Monoclinic AuTlCl4 from first principles

AuTlCl4 was modelled from AuInCl4 (C2/m; itself made from CdCl2 by substitution) by replacing In by Tl.

How was it computed?
The geometry is from PBE+D3(BJ) (GPAW, 550 eV cutoff) under symmetry constraints.

Computing times, on virtual CPUs of a shared server
Method | k-points | One run
PBE+D3(BJ) (GPAW) | 11×11×6 | 5.7 min on 8 CPUs
One run is the wall time to compute the 6-atom cell from scratch, at fixed geometry with those k-points, plus any analysis of its bands, orbitals and charges, which differs between methods.

A machine-learned potential finds that this structure, once disturbed, distorts and gains at least 103 meV per atom. The density of states is a broadened average over interpolated bands, and can be 20% or more from the value at the Fermi level itself. The orbitals' densities at the program's own Fermi level add up to more than the PBE+D3(BJ) density of states. Two such values in three are over 10% too low, and some by half.

Where are the atoms?
The crystal is monoclinic (C2/m). Its primitive cell in JSON:
{"lattice_angstrom": [[5.8177, -1.9614, -0.0203], [5.8177, 1.9614, -0.0203], [-1.1621, 0.0, 6.9133]], "species": ["Cl", "Cl", "Cl", "Cl", "Tl", "Au"], "fractional": [[0.8861, 0.8861, 0.6477], [0.6344, 0.6344, 0.9011], [0.3656, 0.3656, 0.0989], [0.1139, 0.1139, 0.3523], [0.0, 0.0, 0.0], [0.5, 0.5, 0.5]]}

What does the calculation predict?
Method | Formation energy (eV/atom) | Volume per atom (Å³) | Density of states at E_F (states/eV per atom)
PBE+D3(BJ) | −0.494 | 26.28 | 0.19

It has no band gap in PBE+D3(BJ), and the states at the Fermi level are mainly Au d and Cl p.